Relaxed structures: CaAl2Si2

In CaAl2Si2, one Si atom in 12 was replaced by Ge, As or In. All runs used one cell of 30 atoms, in which the atoms and the lattice relaxed.

Ge substituting for Si in CaAl2Si2 (P-3m1), 1 in 12, relaxed in PBEsol (GPAW):
{"group": "P31m", "cell": {"a": 7.164, "c": 14.009}, "sites": [["Al", "1a", 0, 0, 0.1836], ["Al", "1a", 0, 0, 0.6847], ["Al", "2b", "1/3", "2/3", 0.1842], ["Al", "2b", "1/3", "2/3", 0.6848], ["Al", "3c", 0, 0.6641, 0.3147], ["Al", "3c", 0, 0.6666, 0.8156], ["Ca", "3c", 0, 0.3334, 0.9996], ["Ca", "3c", 0, 0.3346, 0.5005], ["Ge", "1a", 0, 0, 0.3721], ["Si", "1a", 0, 0, 0.8695], ["Si", "2b", "1/3", "2/3", 0.3693], ["Si", "2b", "1/3", "2/3", 0.8695], ["Si", "3c", 0, 0.6666, 0.1302], ["Si", "3c", 0, 0.6668, 0.6308]]}

As substituting for Si in CaAl2Si2 (P-3m1), 1 in 12, relaxed in PBEsol (GPAW):
{"group": "P31m", "cell": {"a": 7.184, "c": 13.909}, "sites": [["Al", "1a", 0, 0, 0.3146], ["Al", "1a", 0, 0, 0.8212], ["Al", "2b", "1/3", "2/3", 0.3157], ["Al", "2b", "1/3", "2/3", 0.8167], ["Al", "3c", 0, 0.3328, 0.1833], ["Al", "3c", 0, 0.3422, 0.6866], ["As", "1a", 0, 0, 0.6322], ["Ca", "3c", 0, 0.6646, 0.4977], ["Ca", "3c", 0, 0.6653, 0.0006], ["Si", "1a", 0, 0, 0.1294], ["Si", "2b", "1/3", "2/3", 0.1305], ["Si", "2b", "1/3", "2/3", 0.63], ["Si", "3c", 0, 0.3326, 0.3689], ["Si", "3c", 0, 0.3331, 0.8684]]}

In substituting for Si in CaAl2Si2 (P-3m1), 1 in 12, relaxed in PBEsol (GPAW):
{"group": "P31m", "cell": {"a": 7.186, "c": 14.154}, "sites": [["Al", "1a", 0, 0, 0.315], ["Al", "1a", 0, 0, 0.8186], ["Al", "2b", "1/3", "2/3", 0.3134], ["Al", "2b", "1/3", "2/3", 0.816], ["Al", "3c", 0, 0.3341, 0.1836], ["Al", "3c", 0, 0.3453, 0.6893], ["Ca", "3c", 0, 0.6559, 0.4958], ["Ca", "3c", 0, 0.6682, 0.0022], ["In", "1a", 0, 0, 0.6219], ["Si", "1a", 0, 0, 0.1314], ["Si", "2b", "1/3", "2/3", 0.1304], ["Si", "2b", "1/3", "2/3", 0.632], ["Si", "3c", 0, 0.332, 0.3667], ["Si", "3c", 0, 0.3346, 0.8723]]}
